Cs4NiAs2Cl12 (R-3m)

This crystal was derived from Cs4MnAs2Cl12 (C2/m; itself made from Cs4CuSb2Cl12 by substitution) by replacing Mn by Ni.

We optimised the atoms and lattice with plane-wave PBEsol in VASP, keeping the symmetry. We then ran PBE (GPAW) on the result. For comparison we relaxed it with the machine-learned potential SevenNet-0.

Computing times, on virtual CPUs of a shared server
Method | k-points | One run
PBEsol (VASP) | 3×3×3 | not given
PBE (GPAW) | 3×3×3 | 15 min on 6 CPUs
SevenNet-0 | n/a | under 1 s on 1 CPU
One run is the wall time to compute the 19-atom cell from scratch, at fixed geometry with those k-points, plus any analysis of its bands, orbitals and charges, which differs between methods.

The spins were started parallel, and another order may lie lower.

data_Cs4NiAs2Cl12
_symmetry_space_group_name_H-M 'R-3m'
_symmetry_Int_Tables_number 166
_cell_length_a 7.198
_cell_length_b 7.198
_cell_length_c 35.117
_cell_angle_alpha 90
_cell_angle_beta 90
_cell_angle_gamma 120
loop_
_atom_site_label
_atom_site_fract_x
_atom_site_fract_y
_atom_site_fract_z
Cl1 0.02 0.51 0.1276
Cl2 0.3571 0.1785 0.0449
Ni1 0 0 0.5
As1 0 0 0.2515
Cs1 0 0 0.3781
Cs2 0 0 0.1279

Ni has 6 Cl at 2.39 Å; As has 6 Cl at 2.32 to 2.73 Å.

Property | Method and value
Band gap (eV) | PBEsol gives 0.76, PBE gives 0.93
Formation energy (eV/atom) | PBEsol gives −1.340, SevenNet-0 gives −1.348
Spin moment per atom (μB) | PBEsol gives 0.11, PBE gives 0.11
Volume per atom (Å³) | PBEsol gives 27.64, SevenNet-0 gives 31.28
Bulk modulus (GPa) | SevenNet-0 gives 10

In PBEsol the valence edge is mainly Cl p and Ni d; the conduction edge is mainly Ni d.

At 0 K, SevenNet-0 finds no imaginary vibration in a supercell of 76 atoms.